Relaxed structures: Sn3Se2S4

In Sn3Se2S4, every Sn atom was replaced by Ge, Zr or Hf. Each began in the structure of Sn3Se2S4, and the atoms and the lattice relaxed within its symmetry.

Ge3Se2S4 (P-1), relaxed in PBE+D3(BJ) (VASP):
{"group": "P-1", "cell": {"a": 6.022, "b": 6.022, "c": 6.773, "alpha": 63.7, "beta": 89.95, "gamma": 60.02}, "sites": [["Ge", "1a", 0, 0, 0], ["Ge", "2i", 0.3279, 0.3444, 0.9996], ["S", "2i", 0.079, 0.1744, 0.2369], ["S", "2i", 0.4126, 0.5097, 0.2378], ["Se", "2i", 0.249, 0.1731, 0.7364]]}

Zr3Se2S4 (P-1), relaxed in r2SCAN+D3(BJ) (VASP):
{"group": "P-1", "cell": {"a": 6.42, "b": 6.421, "c": 7.011, "alpha": 63.11, "beta": 63.42, "gamma": 60.02}, "sites": [["S", "2i", 0.0797, 0.7459, 0.7622], ["S", "2i", 0.4102, 0.0764, 0.7622], ["Se", "2i", 0.2505, 0.5753, 0.2671], ["Zr", "1a", 0, 0, 0], ["Zr", "2i", 0.3297, 0.3297, 0.0008]]}

Zr3Se2S4 (P-1), relaxed in PBE+D3(BJ) (VASP):
{"group": "P-1", "cell": {"a": 6.35, "b": 6.351, "c": 6.884, "alpha": 62.88, "beta": 63.18, "gamma": 60.02}, "sites": [["S", "2i", 0.0828, 0.749, 0.753], ["S", "2i", 0.4132, 0.0797, 0.753], ["Se", "2i", 0.2473, 0.572, 0.2771], ["Zr", "1a", 0, 0, 0], ["Zr", "2i", 0.3295, 0.3296, 0.0012]]}

Hf3Se2S4 (P-1), relaxed in PBE+D3(BJ) (VASP):
{"group": "P-1", "cell": {"a": 6.295, "b": 6.296, "c": 6.903, "alpha": 63.25, "beta": 63.58, "gamma": 60.02}, "sites": [["Hf", "1a", 0, 0, 0], ["Hf", "2i", 0.3296, 0.3298, 0.0009], ["S", "2i", 0.0811, 0.7478, 0.7566], ["S", "2i", 0.4119, 0.0785, 0.7567], ["Se", "2i", 0.2484, 0.5734, 0.2737]]}

Zr3Se2S4 (P-1), held on the lattice of Sn3Se2S4, relaxed in r2SCAN+D3(BJ) (VASP):
{"group": "P-1", "cell": {"a": 6.431, "b": 6.431, "c": 7.088, "alpha": 63.43, "beta": 63.24, "gamma": 60.0}, "sites": [["S", "2i", 0.0756, 0.4101, 0.7652], ["S", "2i", 0.255, 0.9204, 0.2348], ["Se", "2i", 0.4239, 0.7495, 0.7358], ["Zr", "1a", 0, 0, 0], ["Zr", "2i", 0.3297, 0.3297, 0.0008]]}

Zr3Se2S4 (P-1), held on the lattice of Sn3Se2S4, relaxed in PBE+D3(BJ) (VASP):
{"group": "P-1", "cell": {"a": 6.449, "b": 6.449, "c": 6.954, "alpha": 89.88, "beta": 62.53, "gamma": 60.01}, "sites": [["S", "2i", 0.1702, 0.0826, 0.2416], ["S", "2i", 0.4904, 0.5873, 0.7584], ["Se", "2i", 0.1789, 0.2478, 0.7279], ["Zr", "1a", 0, 0, 0], ["Zr", "2i", 0.3415, 0.3292, 0.9987]]}
